Relaxed structures from a DFT study of B on Al's site in AlP (F-43m)

They can include metastable forms and reference structures, such as a clean host or a free molecule. Learned potentials proposed many of the starting structures, and made any amorphous part.

A periodic cell (Al26BP27), relaxed in r2SCAN with forces of up to 0.20 eV/Å left:
54
Lattice="-8.2175 0 8.2175 0 8.2175 8.2175 -8.2175 8.2175 0" pbc="T T T"
Al -2.691 2.692 0.008
Al -2.695 0.006 2.695
Al -5.479 2.742 2.74
Al -0.005 2.693 2.692
Al -8.218 5.52 2.699
Al -2.74 5.478 2.742
P -4.11 4.112 4.109
P -6.847 6.853 4.107
P -9.584 9.588 4.112
Al -5.521 0.006 5.523
Al -8.211 2.692 5.526
Al -2.739 2.742 5.478
Al -5.477 5.48 5.477
Al 0.001 5.522 5.521
Al -8.215 8.216 5.482
Al -2.692 8.218 5.526
P -6.848 4.113 6.848
P -9.589 6.848 6.846
P -4.108 6.853 6.848
P -12.323 9.589 6.85
P -6.845 9.592 6.845
P -9.584 12.329 6.85
Al -5.524 2.693 8.212
Al -13.736 5.521 8.217
Al -8.216 5.481 8.218
Al -2.697 5.521 8.217
Al -10.953 8.216 8.22
Al -5.481 8.216 8.217
Al -8.216 10.954 8.219
B -8.216 16.422 8.219
P -15.235 9.427 9.416
P -9.43 15.23 9.428
P -9.586 4.115 9.587
P -6.845 6.847 9.591
P -12.326 6.852 9.588
P -9.589 9.592 9.59
P -4.112 9.588 9.586
P -12.327 12.327 9.575
P -6.85 12.331 9.586
Al -13.74 8.22 10.911
Al -8.217 8.217 10.954
Al -10.962 10.961 10.962
Al -13.689 13.691 10.963
P -9.586 6.853 12.327
P -12.326 9.577 12.328
P -6.849 9.589 12.325
P -15.078 12.327 12.325
P -9.576 12.327 12.328
P -12.326 15.081 12.326
Al -13.69 10.963 13.692
Al -10.962 13.692 13.691
P -12.323 12.327 15.078
P -9.416 9.426 15.238
P -15.223 15.231 15.225

A periodic cell (Al26BP27, charge +2), relaxed in r2SCAN with forces of up to 0.14 eV/Å left:
54
Lattice="-8.2175 0 8.2175 0 8.2175 8.2175 -8.2175 8.2175 0" pbc="T T T"
Al -5.461 5.506 0.111
Al -5.48 8.092 2.697
Al -5.481 2.758 2.755
Al -0.226 2.974 2.965
P -4.078 4.115 4.105
P -6.871 6.821 4.09
P -9.564 9.541 4.096
Al -0.187 5.37 5.356
Al -5.47 0.108 5.501
Al -2.695 2.768 5.459
Al -5.491 5.457 5.455
Al -8.183 8.191 5.492
Al -2.775 8.202 5.508
Al -5.465 10.92 5.521
P -6.877 4.096 6.814
P -9.577 6.837 6.83
P -4.156 6.834 6.833
P -12.218 9.605 6.826
P -6.856 9.583 6.855
P -9.564 12.341 6.899
Al -5.491 2.698 8.087
Al -8.191 5.491 8.189
Al -2.784 5.501 8.209
Al -10.886 8.216 8.219
Al -5.493 8.209 8.217
B -0.285 8.196 8.22
Al -8.18 10.947 8.247
Al -2.756 10.903 8.23
P -15.024 8.968 8.969
P -9.572 4.104 9.539
P -9.553 15.186 9.45
P -12.217 6.831 9.604
P -6.863 6.853 9.582
P -9.575 9.609 9.599
P -4.153 9.595 9.592
P -12.386 12.29 9.568
P -6.857 12.346 9.613
Al -5.475 5.511 10.926
Al -8.187 8.249 10.943
Al -2.767 8.226 10.91
Al -10.988 10.95 10.948
Al -8.267 13.722 10.922
Al -10.915 5.466 10.978
P -9.573 6.904 12.328
P -12.377 9.569 12.291
P -6.86 9.617 12.337
P -9.635 12.322 12.323
P -12.358 15.083 12.342
P -15.02 12.364 12.374
Al -8.262 10.913 13.727
Al -10.979 13.698 13.696
P -12.352 12.348 15.087
P -9.53 9.432 15.199
P -14.996 15.587 15.592

A periodic cell (Al26BP27, charge -2), relaxed in r2SCAN with forces of up to 0.27 eV/Å left:
54
Lattice="-8.2175 0 8.2175 0 8.2175 8.2175 -8.2175 8.2175 0" pbc="T T T"
Al -5.474 2.738 2.747
Al -2.744 5.475 2.737
Al -8.225 10.895 2.69
P -4.108 4.122 4.109
P -6.848 6.86 4.108
P -9.605 9.588 4.094
Al -8.202 2.678 5.528
Al -2.742 2.738 5.474
Al -5.474 5.475 5.481
Al -8.228 8.22 5.469
Al -5.474 10.955 5.48
P -9.595 6.844 6.838
P -4.105 6.863 6.846
P -12.329 9.596 6.831
P -9.592 12.354 6.846
P -6.846 4.112 6.854
P -6.853 9.589 6.857
Al -13.727 5.534 8.193
Al -8.216 5.472 8.218
Al -2.711 5.54 8.248
Al -10.969 8.219 8.204
Al -5.464 8.218 8.231
Al -13.737 10.89 8.213
Al -2.697 10.889 8.224
Al -8.217 10.973 8.219
B -8.21 16.405 8.225
P -15.244 9.427 9.41
P -9.425 15.257 9.42
P -9.588 4.111 9.582
P -6.839 6.845 9.597
P -12.328 6.863 9.586
P -9.582 9.589 9.581
P -4.107 9.599 9.602
P -12.324 12.325 9.57
P -6.843 12.351 9.593
Al -13.74 8.226 10.909
Al -8.241 13.75 10.919
Al -10.923 16.383 10.899
Al -8.204 8.218 10.967
Al -10.963 10.955 10.956
Al -13.67 13.685 10.974
P -9.588 6.859 12.329
P -12.326 9.584 12.327
P -6.832 9.589 12.34
P -15.08 12.325 12.33
P -9.572 12.324 12.324
P -12.327 15.093 12.324
Al -10.91 8.226 13.747
Al -10.983 13.686 13.677
Al -16.407 13.754 13.736
Al -13.734 16.386 13.749
P -12.327 12.324 15.081
P -9.401 9.424 15.243
P -15.227 15.261 15.235

A periodic cell (Al26BP27, charge -1, net moment 1 μB), relaxed in r2SCAN with forces of up to 0.23 eV/Å left:
54
Lattice="-8.2175 0 8.2175 0 8.2175 8.2175 -8.2175 8.2175 0" pbc="T T T"
Al -5.477 2.738 2.742
Al -0.006 2.685 2.69
Al -2.743 5.477 2.741
P -4.109 4.115 4.109
P -6.85 6.855 4.107
P -9.595 9.588 4.101
Al -8.208 2.684 5.529
Al -2.739 2.739 5.477
Al -5.474 5.479 5.478
Al -8.223 8.218 5.474
Al -2.69 8.219 5.529
P -6.846 4.115 6.85
P -9.593 6.846 6.841
P -12.328 9.593 6.839
P -6.848 9.592 6.849
P -9.587 12.341 6.848
P -4.108 6.858 6.85
Al -8.216 5.478 8.218
Al -10.962 8.219 8.211
Al -5.473 8.219 8.226
Al -13.741 10.9 8.213
Al -2.692 10.899 8.226
Al -8.216 10.963 8.219
Al -10.918 13.749 8.235
B -8.214 16.416 8.221
P -15.239 9.428 9.414
P -9.431 15.247 9.426
P -9.586 4.116 9.586
P -6.842 6.845 9.595
P -12.327 6.857 9.585
P -9.587 9.592 9.586
P -4.107 9.593 9.595
P -12.326 12.326 9.571
P -6.847 12.342 9.589
Al -13.742 8.221 10.908
Al -8.234 13.746 10.915
Al -10.917 16.406 10.907
Al -8.21 8.22 10.961
Al -10.963 10.959 10.96
Al -13.678 13.689 10.971
P -9.584 6.855 12.326
P -12.326 9.577 12.328
P -6.839 9.589 12.334
P -15.081 12.326 12.328
P -9.572 12.324 12.327
P -12.326 15.089 12.325
Al -13.69 10.96 13.693
Al -16.418 13.748 13.739
Al -10.974 13.689 13.682
Al -13.736 16.407 13.744
P -12.324 12.324 15.081
P -9.409 9.425 15.242
P -15.222 15.247 15.226
Al -13.733 13.746 16.419

A periodic cell (Al63BP64), relaxed in r2SCAN:
128
Lattice="-10.9567 0 10.9567 0 10.9567 10.9567 -10.9567 10.9567 0" pbc="T T T"
Al -2.682 2.681 0.008
Al -5.478 5.478 0.002
Al -8.274 8.273 0.007
Al -2.682 0.007 2.683
Al -5.475 2.737 2.739
Al -0.007 2.681 2.682
Al -8.218 5.48 2.739
Al -2.737 5.475 2.738
Al -5.48 8.218 2.738
Al -10.95 8.273 2.683
Al -8.274 10.95 2.682
P -4.109 4.11 4.109
P -6.849 6.85 4.108
P -9.588 9.589 4.105
P -12.324 12.324 4.108
Al -5.478 0 5.479
Al -8.218 2.737 5.481
Al -2.739 2.738 5.475
Al -10.955 5.478 5.478
Al -5.478 5.479 5.478
Al -0.001 5.478 5.479
Al -8.219 8.218 5.477
Al -2.737 8.218 5.48
Al -10.955 10.955 5.478
Al -5.478 10.954 5.479
P -6.848 4.11 6.848
P -4.108 6.85 6.848
P -12.329 9.585 6.844
P -15.063 12.326 6.85
P -9.584 12.33 6.844
P -12.326 15.063 6.85
P -9.589 6.85 6.851
P -6.85 9.588 6.851
Al -5.481 2.738 8.218
Al -8.219 5.475 8.22
Al -2.738 5.48 8.218
Al -10.959 8.219 8.219
Al -5.476 8.218 8.22
Al -13.695 10.953 8.219
Al -8.219 10.959 8.219
Al -10.954 13.694 8.219
Al -8.274 0.006 8.274
Al -10.95 2.681 8.275
Al -0.007 8.273 8.274
Al -2.682 10.95 8.275
P -9.59 4.106 9.59
P -12.329 6.844 9.584
P -6.851 6.85 9.589
P -15.07 9.585 9.584
P -9.587 9.588 9.587
P -4.106 9.589 9.589
P -17.806 12.324 9.589
P -12.326 12.327 9.587
P -6.844 12.33 9.584
P -15.064 15.063 9.587
P -9.584 15.07 9.584
P -12.324 17.806 9.589
Al -8.274 2.681 10.949
Al -2.682 8.272 10.95
Al -10.956 5.478 10.957
Al -5.478 5.478 10.955
Al -13.694 8.219 10.954
Al -8.219 8.219 10.96
Al -16.435 10.955 10.958
Al -10.957 10.957 10.957
Al -5.479 10.955 10.956
Al -13.695 13.694 10.96
Al -8.219 13.694 10.954
Al -10.956 16.435 10.957
B -10.956 21.909 10.957
P -20.709 12.163 12.161
P -12.164 20.707 12.163
P -12.323 4.107 12.324
P -9.584 6.844 12.329
P -15.062 6.85 12.325
P -17.808 9.589 12.325
P -12.326 9.588 12.326
P -6.844 9.584 12.33
P -15.069 12.33 12.329
P -9.587 12.327 12.326
P -4.107 12.324 12.324
P -17.832 15.038 12.314
P -12.329 15.07 12.329
P -6.85 15.063 12.326
P -15.037 17.833 12.315
P -9.588 17.807 12.325
Al -10.954 8.219 13.694
Al -13.694 10.959 13.695
Al -8.219 10.954 13.695
Al -16.446 13.695 13.696
Al -10.959 13.694 13.695
Al -19.174 16.422 13.696
Al -13.697 16.444 13.697
Al -16.424 19.173 13.697
P -17.832 12.314 15.038
P -20.557 15.038 15.038
P -12.316 17.832 15.038
P -15.038 20.555 15.038
P -12.324 6.85 15.063
P -15.063 9.588 15.063
P -9.584 9.585 15.07
P -12.329 12.33 15.07
P -6.85 12.325 15.063
P -15.066 15.065 15.066
P -9.588 15.063 15.064
P -17.805 17.804 15.065
Al -10.957 10.956 16.436
Al -19.174 13.696 16.424
Al -13.696 13.695 16.447
Al -16.435 16.434 16.435
Al -19.174 19.173 16.446
Al -13.697 19.173 16.425
P -12.325 9.589 17.807
P -15.037 12.314 17.833
P -9.589 12.324 17.806
P -12.314 15.038 17.832
P -17.804 15.065 17.805
P -20.555 17.833 17.833
P -15.065 17.804 17.805
P -17.832 20.555 17.832
Al -16.424 13.696 19.174
Al -19.174 16.445 19.174
Al -13.696 16.422 19.175
Al -16.445 19.173 19.174
P -15.038 15.038 20.557
P -17.832 17.832 20.555
P -12.161 12.162 20.71
P -20.707 20.707 20.707

A periodic cell (Al26BP27), relaxed in HSE06:
54
Lattice="-8.2175 0 8.2175 0 8.2175 8.2175 -8.2175 8.2175 0" pbc="T T T"
Al -2.691 2.692 0.008
Al -2.695 0.006 2.695
Al -5.479 2.742 2.74
Al -0.005 2.693 2.692
Al -8.218 5.52 2.699
Al -2.74 5.478 2.742
P -4.11 4.112 4.109
P -6.847 6.853 4.107
P -9.584 9.588 4.112
Al -5.521 0.006 5.523
Al -8.211 2.692 5.526
Al -2.739 2.742 5.478
Al -5.477 5.48 5.477
Al 0.001 5.522 5.521
Al -8.215 8.216 5.482
Al -2.692 8.218 5.526
P -6.848 4.113 6.848
P -9.589 6.848 6.846
P -4.108 6.853 6.848
P -12.323 9.589 6.85
P -6.845 9.592 6.845
P -9.584 12.329 6.85
Al -5.524 2.693 8.212
Al -13.736 5.521 8.217
Al -8.216 5.481 8.218
Al -2.697 5.521 8.217
Al -10.953 8.216 8.22
Al -5.481 8.216 8.217
Al -8.216 10.954 8.219
B -8.216 16.422 8.219
P -15.235 9.427 9.416
P -9.43 15.23 9.428
P -9.586 4.115 9.587
P -6.845 6.847 9.591
P -12.326 6.852 9.588
P -9.589 9.592 9.59
P -4.112 9.588 9.586
P -12.327 12.327 9.575
P -6.85 12.331 9.586
Al -13.74 8.22 10.911
Al -8.217 8.217 10.954
Al -10.962 10.961 10.962
Al -13.689 13.691 10.963
P -9.586 6.853 12.327
P -12.326 9.577 12.328
P -6.849 9.589 12.325
P -15.078 12.327 12.325
P -9.576 12.327 12.328
P -12.326 15.081 12.326
Al -13.69 10.963 13.692
Al -10.962 13.692 13.691
P -12.323 12.327 15.078
P -9.416 9.426 15.238
P -15.223 15.231 15.225

A periodic cell (Al26BP27, charge +2), relaxed in HSE06:
54
Lattice="-8.2175 0 8.2175 0 8.2175 8.2175 -8.2175 8.2175 0" pbc="T T T"
Al -5.461 5.503 0.117
Al -5.484 8.082 2.696
Al -5.486 2.759 2.756
Al -0.236 2.985 2.977
P -4.082 4.115 4.107
P -6.879 6.819 4.09
P -9.569 9.526 4.09
Al -0.196 5.373 5.359
Al -5.473 0.115 5.5
Al -2.684 2.773 5.454
Al -5.499 5.456 5.455
Al -8.181 8.19 5.499
Al -2.785 8.222 5.516
Al -5.456 10.918 5.523
P -6.886 4.097 6.813
P -9.582 6.833 6.828
P -4.155 6.83 6.826
P -12.21 9.608 6.819
P -6.849 9.582 6.859
P -9.573 12.35 6.917
Al -5.494 2.694 8.075
Al -8.189 5.498 8.192
Al -2.795 5.508 8.225
Al -10.886 8.215 8.22
Al -5.481 8.209 8.215
B -0.273 8.193 8.219
Al -8.182 10.943 8.248
Al -2.763 10.896 8.214
P -15.01 8.959 8.961
P -9.549 15.19 9.446
P -9.578 4.098 9.526
P -12.211 6.825 9.609
P -6.854 6.858 9.581
P -9.581 9.611 9.604
P -4.152 9.601 9.595
P -12.393 12.275 9.566
P -6.863 12.345 9.615
Al -5.463 5.516 10.922
Al -8.188 8.247 10.94
Al -2.776 8.213 10.903
Al -8.27 13.727 10.915
Al -10.906 5.46 10.983
Al -10.986 10.956 10.953
P -9.584 6.92 12.337
P -12.384 9.568 12.276
P -6.866 9.619 12.335
P -9.616 12.319 12.32
P -15.011 12.372 12.379
P -12.36 15.085 12.355
Al -8.265 10.906 13.731
Al -10.972 13.691 13.688
P -12.353 12.359 15.086
P -9.522 9.428 15.204
P -14.985 15.581 15.588

A periodic cell (Al26BP27, charge -2), relaxed in HSE06:
54
Lattice="-8.2175 0 8.2175 0 8.2175 8.2175 -8.2175 8.2175 0" pbc="T T T"
Al -5.474 2.738 2.747
Al -2.744 5.475 2.737
Al -8.225 10.895 2.69
P -4.108 4.122 4.109
P -6.848 6.86 4.108
P -9.605 9.588 4.094
Al -8.202 2.678 5.528
Al -2.742 2.738 5.474
Al -5.474 5.475 5.481
Al -8.228 8.22 5.469
Al -5.474 10.955 5.48
P -9.595 6.844 6.838
P -4.105 6.863 6.846
P -12.329 9.596 6.831
P -9.592 12.354 6.846
P -6.846 4.112 6.854
P -6.853 9.589 6.857
Al -13.727 5.534 8.193
Al -8.216 5.472 8.218
Al -2.711 5.54 8.248
Al -10.969 8.219 8.204
Al -5.464 8.218 8.231
Al -13.737 10.89 8.213
Al -2.697 10.889 8.224
Al -8.217 10.973 8.219
B -8.21 16.405 8.225
P -15.244 9.427 9.41
P -9.425 15.257 9.42
P -9.588 4.111 9.582
P -6.839 6.845 9.597
P -12.328 6.863 9.586
P -9.582 9.589 9.581
P -4.107 9.599 9.602
P -12.324 12.325 9.57
P -6.843 12.351 9.593
Al -13.74 8.226 10.909
Al -8.241 13.75 10.919
Al -10.923 16.383 10.899
Al -8.204 8.218 10.967
Al -10.963 10.955 10.956
Al -13.67 13.685 10.974
P -9.588 6.859 12.329
P -12.326 9.584 12.327
P -6.832 9.589 12.34
P -15.08 12.325 12.33
P -9.572 12.324 12.324
P -12.327 15.093 12.324
Al -10.91 8.226 13.747
Al -10.983 13.686 13.677
Al -16.407 13.754 13.736
Al -13.734 16.386 13.749
P -12.327 12.324 15.081
P -9.401 9.424 15.243
P -15.227 15.261 15.235

A periodic cell (Al26BP27, charge -1, net moment 1 μB), relaxed in HSE06:
54
Lattice="-8.2175 0 8.2175 0 8.2175 8.2175 -8.2175 8.2175 0" pbc="T T T"
Al -5.477 2.738 2.742
Al -0.006 2.685 2.69
Al -2.743 5.477 2.741
P -4.109 4.115 4.109
P -6.85 6.855 4.107
P -9.595 9.588 4.101
Al -8.208 2.684 5.529
Al -2.739 2.739 5.477
Al -5.474 5.479 5.478
Al -8.223 8.218 5.474
Al -2.69 8.219 5.529
P -6.846 4.115 6.85
P -9.593 6.846 6.841
P -12.328 9.593 6.839
P -6.848 9.592 6.849
P -9.587 12.341 6.848
P -4.108 6.858 6.85
Al -8.216 5.478 8.218
Al -10.962 8.219 8.211
Al -5.473 8.219 8.226
Al -13.741 10.9 8.213
Al -2.692 10.899 8.226
Al -8.216 10.963 8.219
Al -10.918 13.749 8.235
B -8.214 16.416 8.221
P -15.239 9.428 9.414
P -9.431 15.247 9.426
P -9.586 4.116 9.586
P -6.842 6.845 9.595
P -12.327 6.857 9.585
P -9.587 9.592 9.586
P -4.107 9.593 9.595
P -12.326 12.326 9.571
P -6.847 12.342 9.589
Al -13.742 8.221 10.908
Al -8.234 13.746 10.915
Al -10.917 16.406 10.907
Al -8.21 8.22 10.961
Al -10.963 10.959 10.96
Al -13.678 13.689 10.971
P -9.584 6.855 12.326
P -12.326 9.577 12.328
P -6.839 9.589 12.334
P -15.081 12.326 12.328
P -9.572 12.324 12.327
P -12.326 15.089 12.325
Al -13.69 10.96 13.693
Al -16.418 13.748 13.739
Al -10.974 13.689 13.682
Al -13.736 16.407 13.744
P -12.324 12.324 15.081
P -9.409 9.425 15.242
P -15.222 15.247 15.226
Al -13.733 13.746 16.419

A periodic cell (Al26BP27), relaxed in DD-RSH-CAM:
54
Lattice="-8.2175 0 8.2175 0 8.2175 8.2175 -8.2175 8.2175 0" pbc="T T T"
Al -2.691 2.692 0.008
Al -2.695 0.006 2.695
Al -5.479 2.742 2.74
Al -0.005 2.693 2.692
Al -8.218 5.52 2.699
Al -2.74 5.478 2.742
P -4.11 4.112 4.109
P -6.847 6.853 4.107
P -9.584 9.588 4.112
Al -5.521 0.006 5.523
Al -8.211 2.692 5.526
Al -2.739 2.742 5.478
Al -5.477 5.48 5.477
Al 0.001 5.522 5.521
Al -8.215 8.216 5.482
Al -2.692 8.218 5.526
P -6.848 4.113 6.848
P -9.589 6.848 6.846
P -4.108 6.853 6.848
P -12.323 9.589 6.85
P -6.845 9.592 6.845
P -9.584 12.329 6.85
Al -5.524 2.693 8.212
Al -13.736 5.521 8.217
Al -8.216 5.481 8.218
Al -2.697 5.521 8.217
Al -10.953 8.216 8.22
Al -5.481 8.216 8.217
Al -8.216 10.954 8.219
B -8.216 16.422 8.219
P -15.235 9.427 9.416
P -9.43 15.23 9.428
P -9.586 4.115 9.587
P -6.845 6.847 9.591
P -12.326 6.852 9.588
P -9.589 9.592 9.59
P -4.112 9.588 9.586
P -12.327 12.327 9.575
P -6.85 12.331 9.586
Al -13.74 8.22 10.911
Al -8.217 8.217 10.954
Al -10.962 10.961 10.962
Al -13.689 13.691 10.963
P -9.586 6.853 12.327
P -12.326 9.577 12.328
P -6.849 9.589 12.325
P -15.078 12.327 12.325
P -9.576 12.327 12.328
P -12.326 15.081 12.326
Al -13.69 10.963 13.692
Al -10.962 13.692 13.691
P -12.323 12.327 15.078
P -9.416 9.426 15.238
P -15.223 15.231 15.225

A periodic cell (Al26BP27, charge +2), relaxed in DD-RSH-CAM:
54
Lattice="-8.2175 0 8.2175 0 8.2175 8.2175 -8.2175 8.2175 0" pbc="T T T"
Al -5.462 5.503 0.117
Al -5.485 8.082 2.696
Al -5.486 2.759 2.756
Al -0.235 2.984 2.977
P -4.082 4.116 4.107
P -6.88 6.819 4.091
P -9.569 9.525 4.09
Al -0.195 5.374 5.359
Al -5.473 0.115 5.5
Al -2.684 2.773 5.454
Al -5.499 5.455 5.455
Al -8.181 8.19 5.499
Al -2.785 8.221 5.516
Al -5.456 10.918 5.523
P -6.886 4.098 6.813
P -9.582 6.833 6.828
P -4.156 6.83 6.826
P -12.21 9.608 6.819
P -6.849 9.582 6.859
P -9.573 12.349 6.917
Al -5.495 2.694 8.075
Al -8.189 5.498 8.192
Al -2.795 5.508 8.224
Al -10.885 8.215 8.22
Al -5.481 8.208 8.215
B -0.274 8.193 8.22
Al -8.182 10.943 8.248
Al -2.763 10.895 8.214
P -15.009 8.959 8.961
P -9.55 15.19 9.447
P -9.578 4.098 9.525
P -12.211 6.826 9.609
P -6.854 6.858 9.581
P -9.581 9.611 9.604
P -4.153 9.601 9.595
P -12.393 12.275 9.566
P -6.863 12.345 9.615
Al -5.464 5.516 10.922
Al -8.188 8.246 10.94
Al -2.776 8.214 10.903
Al -8.269 13.727 10.915
Al -10.906 5.461 10.983
Al -10.986 10.956 10.953
P -9.585 6.921 12.336
P -12.383 9.569 12.276
P -6.866 9.619 12.334
P -9.616 12.319 12.32
P -15.009 12.373 12.379
P -12.36 15.084 12.355
Al -8.264 10.906 13.731
Al -10.972 13.69 13.688
P -12.353 12.359 15.085
P -9.521 9.428 15.203
P -14.984 15.581 15.588

A periodic cell (Al26BP27, charge -2), relaxed in DD-RSH-CAM:
54
Lattice="-8.2175 0 8.2175 0 8.2175 8.2175 -8.2175 8.2175 0" pbc="T T T"
Al -5.474 2.738 2.747
Al -2.744 5.475 2.737
Al -8.225 10.895 2.69
P -4.108 4.122 4.109
P -6.848 6.86 4.108
P -9.605 9.588 4.094
Al -8.202 2.678 5.528
Al -2.742 2.738 5.474
Al -5.474 5.475 5.481
Al -8.228 8.22 5.469
Al -5.474 10.955 5.48
P -9.595 6.844 6.838
P -4.105 6.863 6.846
P -12.329 9.596 6.831
P -9.592 12.354 6.846
P -6.846 4.112 6.854
P -6.853 9.589 6.857
Al -13.727 5.534 8.193
Al -8.216 5.472 8.218
Al -2.711 5.54 8.248
Al -10.969 8.219 8.204
Al -5.464 8.218 8.231
Al -13.737 10.89 8.213
Al -2.697 10.889 8.224
Al -8.217 10.973 8.219
B -8.21 16.405 8.225
P -15.244 9.427 9.41
P -9.425 15.257 9.42
P -9.588 4.111 9.582
P -6.839 6.845 9.597
P -12.328 6.863 9.586
P -9.582 9.589 9.581
P -4.107 9.599 9.602
P -12.324 12.325 9.57
P -6.843 12.351 9.593
Al -13.74 8.226 10.909
Al -8.241 13.75 10.919
Al -10.923 16.383 10.899
Al -8.204 8.218 10.967
Al -10.963 10.955 10.956
Al -13.67 13.685 10.974
P -9.588 6.859 12.329
P -12.326 9.584 12.327
P -6.832 9.589 12.34
P -15.08 12.325 12.33
P -9.572 12.324 12.324
P -12.327 15.093 12.324
Al -10.91 8.226 13.747
Al -10.983 13.686 13.677
Al -16.407 13.754 13.736
Al -13.734 16.386 13.749
P -12.327 12.324 15.081
P -9.401 9.424 15.243
P -15.227 15.261 15.235

A periodic cell (Al26BP27, charge -1, net moment 1 μB), relaxed in DD-RSH-CAM:
54
Lattice="-8.2175 0 8.2175 0 8.2175 8.2175 -8.2175 8.2175 0" pbc="T T T"
Al -5.477 2.738 2.742
Al -0.006 2.685 2.69
Al -2.743 5.477 2.741
P -4.109 4.115 4.109
P -6.85 6.855 4.107
P -9.595 9.588 4.101
Al -8.208 2.684 5.529
Al -2.739 2.739 5.477
Al -5.474 5.479 5.478
Al -8.223 8.218 5.474
Al -2.69 8.219 5.529
P -6.846 4.115 6.85
P -9.593 6.846 6.841
P -12.328 9.593 6.839
P -6.848 9.592 6.849
P -9.587 12.341 6.848
P -4.108 6.858 6.85
Al -8.216 5.478 8.218
Al -10.962 8.219 8.211
Al -5.473 8.219 8.226
Al -13.741 10.9 8.213
Al -2.692 10.899 8.226
Al -8.216 10.963 8.219
Al -10.918 13.749 8.235
B -8.214 16.416 8.221
P -15.239 9.428 9.414
P -9.431 15.247 9.426
P -9.586 4.116 9.586
P -6.842 6.845 9.595
P -12.327 6.857 9.585
P -9.587 9.592 9.586
P -4.107 9.593 9.595
P -12.326 12.326 9.571
P -6.847 12.342 9.589
Al -13.742 8.221 10.908
Al -8.234 13.746 10.915
Al -10.917 16.406 10.907
Al -8.21 8.22 10.961
Al -10.963 10.959 10.96
Al -13.678 13.689 10.971
P -9.584 6.855 12.326
P -12.326 9.577 12.328
P -6.839 9.589 12.334
P -15.081 12.326 12.328
P -9.572 12.324 12.327
P -12.326 15.089 12.325
Al -13.69 10.96 13.693
Al -16.418 13.748 13.739
Al -10.974 13.689 13.682
Al -13.736 16.407 13.744
P -12.324 12.324 15.081
P -9.409 9.425 15.242
P -15.222 15.247 15.226
Al -13.733 13.746 16.419
